Relaxed structures: WMo2

Biaxial strain was applied to WMo2 in the (100) plane. Positive strain is tensile. The atoms and the rest of the lattice relaxed, so that the only stress is the imposed one.

WMo2 (Fmmm), -2% biaxial strain in the (100) plane, relaxed in PBE (VASP):
{"group": "Fmmm", "cell": {"a": 3.218, "b": 4.392, "c": 13.194}, "sites": [["Mo", "8i", 0, 0, 0.333], ["W", "4a", 0, 0, 0]]}

WMo2 (Fmmm), -1% biaxial strain in the (100) plane, relaxed in PBE (VASP):
{"group": "Fmmm", "cell": {"a": 3.193, "b": 4.437, "c": 13.328}, "sites": [["Mo", "8i", 0, 0, 0.333], ["W", "4a", 0, 0, 0]]}

WMo2 (Fmmm), +1% biaxial strain in the (100) plane, relaxed in PBE (VASP):
{"group": "Fmmm", "cell": {"a": 3.148, "b": 4.527, "c": 13.598}, "sites": [["Mo", "8i", 0, 0, 0.3331], ["W", "4a", 0, 0, 0]]}

WMo2 (Fmmm), +2% biaxial strain in the (100) plane, relaxed in PBE (VASP):
{"group": "Fmmm", "cell": {"a": 3.127, "b": 4.571, "c": 13.732}, "sites": [["Mo", "8i", 0, 0, 0.3332], ["W", "4a", 0, 0, 0]]}

WMo2 (Fmmm), +2% biaxial strain in the (100) plane, other dimensions held, relaxed in PBE (VASP):
{"group": "Fmmm", "cell": {"a": 3.17, "b": 4.571, "c": 13.732}, "sites": [["Mo", "8i", 0, 0, 0.3332], ["W", "4a", 0, 0, 0]]}
